Relaxed structures: ScInAl2N4

One point defect at a time was put into ScInAl2N4: N vacancy (next to 3 Al and 1 In); In vacancy; Li interstitial. The perfect cell has 32 atoms. Its lattice was held, and the atoms relaxed.

A neutral N vacancy (next to 3 Al and 1 In) in ScInAl2N4 (P3m1), 32-atom cell, spin-polarized, relaxed in PBEsol (VASP):
{"group": "P3m1", "cell": {"a": 6.615, "c": 10.65}, "sites": [["Al", "1b", "1/3", "2/3", 0.5056], ["Al", "1b", "1/3", "2/3", 0.9964], ["Al", "3d", 0.329, 0.1645, 0.9996], ["Al", "3d", 0.3517, 0.1759, 0.5024], ["In", "1a", 0, 0, 0.2832], ["In", "3d", 0.5007, 0.0014, 0.2476], ["N", "1a", 0, 0, 0.9432], ["N", "1b", "1/3", "2/3", 0.1719], ["N", "1b", "1/3", "2/3", 0.6824], ["N", "3d", 0.0023, 0.5011, 0.4556], ["N", "3d", 0.3205, 0.1602, 0.176], ["N", "3d", 0.3312, 0.1656, 0.6773], ["N", "3d", 0.5005, 0.001, 0.9455], ["Sc", "1a", 0, 0, 0.7464], ["Sc", "3d", 0.5001, 0.0003, 0.7469]]}

A neutral In vacancy in ScInAl2N4 (P3m1), 32-atom cell, spin-polarized, relaxed in r2SCAN (VASP):
{"group": "P3m1", "cell": {"a": 6.621, "c": 10.694}, "sites": [["Al", "1b", "1/3", "2/3", 0.5067], ["Al", "1b", "1/3", "2/3", 0.9964], ["Al", "3d", 0.3328, 0.1664, 0.9971], ["Al", "3d", 0.3372, 0.1686, 0.505], ["In", "3d", 0.0049, 0.5025, 0.2529], ["N", "1a", 0, 0, 0.4731], ["N", "1a", 0, 0, 0.9475], ["N", "1b", "1/3", "2/3", 0.171], ["N", "1b", "1/3", "2/3", 0.6805], ["N", "3d", 0.0003, 0.5001, 0.4583], ["N", "3d", 0.001, 0.5005, 0.9443], ["N", "3d", 0.3322, 0.1661, 0.6798], ["N", "3d", 0.344, 0.172, 0.1717], ["Sc", "1a", 0, 0, 0.7476], ["Sc", "3d", 0.0004, 0.5002, 0.7461]]}

A neutral In vacancy in ScInAl2N4 (P3m1), 32-atom cell, spin-polarized, relaxed in PBEsol (VASP):
{"group": "P3m1", "cell": {"a": 6.615, "c": 10.65}, "sites": [["Al", "1b", "1/3", "2/3", 0.5064], ["Al", "1b", "1/3", "2/3", 0.9962], ["Al", "3d", 0.3313, 0.1656, 0.9953], ["Al", "3d", 0.3336, 0.1668, 0.5048], ["In", "3d", 0.004, 0.502, 0.2536], ["N", "1a", 0, 0, 0.4753], ["N", "1a", 0, 0, 0.9444], ["N", "1b", "1/3", "2/3", 0.1721], ["N", "1b", "1/3", "2/3", 0.682], ["N", "3d", 0.0003, 0.5002, 0.4585], ["N", "3d", 0.001, 0.5005, 0.9447], ["N", "3d", 0.3349, 0.1674, 0.6819], ["N", "3d", 0.3434, 0.1717, 0.1713], ["Sc", "1a", 0, 0, 0.7431], ["Sc", "3d", 0.0005, 0.5002, 0.7462]]}

A neutral Li interstitial in ScInAl2N4 (P3m1), 32-atom cell, spin-polarized, relaxed in r2SCAN (VASP):
{"group": "P3m1", "cell": {"a": 6.621, "c": 10.694}, "sites": [["Al", "1b", "1/3", "2/3", 0.0017], ["Al", "1b", "1/3", "2/3", 0.5152], ["Al", "3d", 0.3208, 0.1604, 0.995], ["Al", "3d", 0.3331, 0.1665, 0.5118], ["In", "1a", 0, 0, 0.2531], ["In", "3d", 0.0088, 0.5044, 0.2636], ["Li", "1c", "2/3", "1/3", 0.1117], ["N", "1a", 0, 0, 0.4628], ["N", "1a", 0, 0, 0.9457], ["N", "1b", "1/3", "2/3", 0.1754], ["N", "1b", "1/3", "2/3", 0.6889], ["N", "3d", 0.0009, 0.5004, 0.4676], ["N", "3d", 0.334, 0.167, 0.6858], ["N", "3d", 0.3407, 0.1704, 0.1723], ["N", "3d", 0.5019, 0.0039, 0.951], ["Sc", "1a", 0, 0, 0.7446], ["Sc", "3d", 0.5004, 0.0008, 0.7504]]}

A neutral Li interstitial in ScInAl2N4 (P3m1), 32-atom cell, spin-polarized, relaxed in PBEsol (VASP):
{"group": "P3m1", "cell": {"a": 6.615, "c": 10.65}, "sites": [["Al", "1b", "1/3", "2/3", 0.0006], ["Al", "1b", "1/3", "2/3", 0.5152], ["Al", "3d", 0.321, 0.1605, 0.9937], ["Al", "3d", 0.3331, 0.1665, 0.5116], ["In", "1a", 0, 0, 0.2532], ["In", "3d", 0.0089, 0.5044, 0.2638], ["Li", "1c", "2/3", "1/3", 0.1126], ["N", "1a", 0, 0, 0.4628], ["N", "1a", 0, 0, 0.9444], ["N", "1b", "1/3", "2/3", 0.1758], ["N", "1b", "1/3", "2/3", 0.6905], ["N", "3d", 0.0009, 0.5005, 0.4679], ["N", "3d", 0.3342, 0.1671, 0.6872], ["N", "3d", 0.3404, 0.1702, 0.1728], ["N", "3d", 0.502, 0.0039, 0.9502], ["Sc", "1a", 0, 0, 0.7443], ["Sc", "3d", 0.5004, 0.0008, 0.7503]]}
